Relaxed structures: ScF3

One point defect at a time was put into ScF3: F vacancy; Sc vacancy. The perfect cell has 32 atoms. Its lattice was held, and the atoms relaxed.

ScF3 (R-3c), relaxed in PBEsol (Quantum ESPRESSO):
{"group": "R-3c", "cell": {"a": 5.669, "c": 13.912}, "sites": [["F", "18e", 0, 0.4835, 0.75], ["Sc", "6b", 0, 0, 0]]}

A neutral F vacancy in ScF3 (R-3c), 32-atom cell, spin-polarized, relaxed in PBEsol (Quantum ESPRESSO):
{"group": "C2", "cell": {"a": 11.352, "b": 11.338, "c": 8.022, "beta": 90.1}, "sites": [["F", "2a", 0, 0.5002, 0], ["F", "2a", 0, 0.9953, 0], ["F", "2b", 0, 0.0039, 0.5], ["F", "4c", 0.1236, 0.6256, 0.2592], ["F", "4c", 0.1237, 0.3739, 0.7415], ["F", "4c", 0.1239, 0.1258, 0.2446], ["F", "4c", 0.124, 0.8735, 0.7468], ["F", "4c", 0.1258, 0.3761, 0.2584], ["F", "4c", 0.1259, 0.6234, 0.7407], ["F", "4c", 0.1262, 0.1236, 0.7554], ["F", "4c", 0.1262, 0.8758, 0.2532], ["F", "4c", 0.2474, 0.2476, 0.5], ["F", "4c", 0.2479, 0.7515, 0], ["Sc", "4c", 0, 0.9997, 0.7501], ["Sc", "4c", 0, 0.4998, 0.7461], ["Sc", "4c", 0.2499, 0.2497, 0.2508], ["Sc", "4c", 0.25, 0.2497, 0.7492]]}

A neutral Sc vacancy in ScF3 (R-3c), 32-atom cell, spin-polarized, relaxed in PBEsol (Quantum ESPRESSO):
31
Lattice="0 6.5462 4.6374 -5.6692 -3.2731 4.6374 5.6692 -3.2731 4.6374" pbc="T T T"
F -0.209 1.362 1.397
Sc -2.793 -1.736 2.466
F 1.505 -2.312 3.363
F -2.738 -0.018 3.527
F 1.356 2.567 3.538
F -3.815 -2.433 4.101
Sc 0.228 -3.246 4.616
Sc -2.878 1.606 4.731
F 1.438 0.795 5.74
F -1.352 5.37 5.742
F -1.189 -4.065 5.805
F 0.1 -1.613 5.772
F 4.209 0.78 5.771
F 1.538 -4.089 5.903
F -1.409 0.841 5.867
F -3.068 3.137 6.036
Sc 5.561 -0.304 6.836
Sc 0.055 0.006 6.962
F -2.895 -3.139 7.881
F -1.189 4.069 8.035
F 1.423 -0.872 8.139
F -1.387 -0.788 8.114
F 0.207 1.642 8.124
F 4.186 -0.653 8.291
F 3.699 2.434 8.586
Sc -2.846 -1.617 9.214
F -3.793 2.352 9.67
F 1.332 -2.582 10.428
F -2.833 0.015 10.392
Sc -2.798 1.756 11.38
F -1.383 0.901 12.603
